Relaxed structures: ZrSn3Se8

In ZrSn3Se8, every Se atom was replaced by S or Te. Each began in the structure of ZrSn3Se8, and the atoms and the lattice relaxed within its symmetry.

ZrSn3S8 (P-3m1), held on the lattice of ZrSn3Se8, relaxed in rVV10 (doubtful):
{"group": "P-3m1", "cell": {"a": 3.901, "c": 24.464}, "sites": [["S", "2d", "1/3", "2/3", 0.0562], ["S", "2d", "1/3", "2/3", 0.3109], ["S", "2d", "1/3", "2/3", 0.5592], ["S", "2d", "1/3", "2/3", 0.8076], ["Sn", "1b", 0, 0, 0.5], ["Sn", "2c", 0, 0, 0.2517], ["Zr", "1a", 0, 0, 0]]}
